Crystal record: Zr4AsP (Imma)

This crystal was modelled from Sc2As (P4/nmm) by replacing Sc by Zr, then replacing 50% of the As by P in an ordered pattern.

r2SCAN: meta-GGA DFT, gave the structure
HSE06: hybrid DFT, relaxed for itself
PBEsol: plane-wave DFT, relaxed for itself

Computing times, on virtual CPUs of a shared AMD EPYC server
Method | k-points | One run
r2SCAN | 6×6×6 | 88 s on 1 CPU
PBEsol | 6×6×6 | 47 s on 1 CPU
r2SCAN+SOC | 6×6×6 | 64 s on 4 CPUs
HSE06 | 6×6×6 | 66 s on 8 CPUs
One run is the wall time to compute the 12-atom cell from scratch, at fixed geometry with those k-points, plus any analysis of its bands, orbitals and charges, which differs between methods.

The formation energy's elemental references include orthorhombic P. HSE06 tends to make a metal's bands too wide and its moments too large, so a GGA is often nearer to measurement. The density of states is a broadened average over interpolated bands, and can be 20% or more from the value at the Fermi level itself. The k-mesh alone can make changes of about 3% in the density of states, so its trend here is hardly resolved.

The crystal is orthorhombic (Imma). Its primitive cell in POSCAR format:
Zr4AsP
1.0
-3.8833 3.8833 0
-3.8849 -3.8849 0
3.8841 0.0008 7.6394
Zr P As
8 2 2
Direct
0 0.002 0
0.5 0.498 0
0 0.498 0
0.5 0.002 0
0.9346 0.9346 0.3692
0.4319 0.4319 0.3638
0.5681 0.0681 0.6362
0.0654 0.5654 0.6308
0.1152 0.1152 0.7305
0.8848 0.3848 0.2695
0.6139 0.6139 0.7278
0.3861 0.8861 0.2722

Formation energy (eV/atom): r2SCAN gives −1.044, HSE06 gives −1.062, PBEsol gives −1.019
Volume per atom (Å³): r2SCAN gives 19.21, HSE06 gives 18.96, PBEsol gives 18.62
Bulk modulus (GPa): HSE06 gives 140, PBEsol gives 140
Density of states within 0.4 eV of E_F (states/eV per atom): r2SCAN gives 0.55, HSE06 gives 0.45, PBEsol gives 0.59
Shear modulus (GPa): PBEsol gives 61
Debye temperature from elasticity (K): PBEsol gives 370

It has no band gap in r2SCAN, and the states at the Fermi level are mainly Zr d. It has none in HSE06 either.

At 0 K, r2SCAN finds no imaginary vibration at the zone centre. Its r2SCAN energy of mixing from Zr2As and Zr2P in the P4/nmm structure is +7 meV/atom.